Computed properties of Hf3Cr2In3 (Immm)

This crystal was derived from Hf3Ti2In3 (Immm) by replacing Ti by Cr.

Method
r2SCAN: meta-GGA DFT, gave the structure
HSE03: hybrid DFT, relaxed for itself
PBEsol: plane-wave DFT, relaxed for itself

Computing times, on virtual CPUs of a shared AMD EPYC server
Method | k-points | One run
r2SCAN | 9×9×9 | 82 s on 4 CPUs
PBEsol | 9×9×9 | 94 s on 2 CPUs
r2SCAN (second run) | 9×9×9 | 2.8 min on 6 CPUs
HSE03 | 7×7×7 | 79 s on 16 CPUs
One run is the wall time to compute the 8-atom cell from scratch, at fixed geometry with those k-points, plus any analysis of its bands, orbitals and charges, which differs between methods.

r2SCAN tends to overstate a metal's moments. HSE03 tends to make a metal's bands too wide and its moments too large, so a GGA is often nearer to measurement. HSE03 is the screened hybrid HSE with about the range that was first printed for it, which is shorter than HSE06's. The density of states is a broadened average over interpolated bands, and can be 20% or more from the value at the Fermi level itself. Bulk Hf3Cr2In3 was computed with parallel spins. At its relaxed geometry under PBEsol, the lower of two antiparallel starts ends about 75 meV per magnetic atom lower, so the moment, gap and stability given are not the ground state's. That test may not hold for r2SCAN, which finds much larger moments.

Structure
data_Hf3Cr2In3
_symmetry_space_group_name_H-M 'Immm'
_symmetry_Int_Tables_number 71
_cell_length_a 4.241
_cell_length_b 4.368
_cell_length_c 17.075
_cell_angle_alpha 90
_cell_angle_beta 90
_cell_angle_gamma 90
loop_
_atom_site_label
_atom_site_fract_x
_atom_site_fract_y
_atom_site_fract_z
Cr1 0 0 0.2486
In1 0 0 0.5
In2 0.5 0 0.1409
Hf1 0 0 0
Hf2 0 0.5 0.1328

Properties
Property | r2SCAN | HSE03 | PBEsol
Formation energy (eV/atom) | −0.022 | n/a | 0.051
Spin moment per atom (μB) | 0.72 | 0.80 | 0.52
Volume per atom (Å³) | 19.77 | 20.33 | 18.71
Bulk modulus (GPa) | 97 | n/a | 111
Density of states at E_F (states/eV per atom) | 0.56 | 0.60 | 0.87
Shear modulus (GPa) | 50 | n/a | 48

It has no band gap in r2SCAN, and the states at the Fermi level are mainly Hf d and Cr d. It has none in HSE03 either.

Stability
At 0 K, PBEsol finds no imaginary vibration at the zone centre.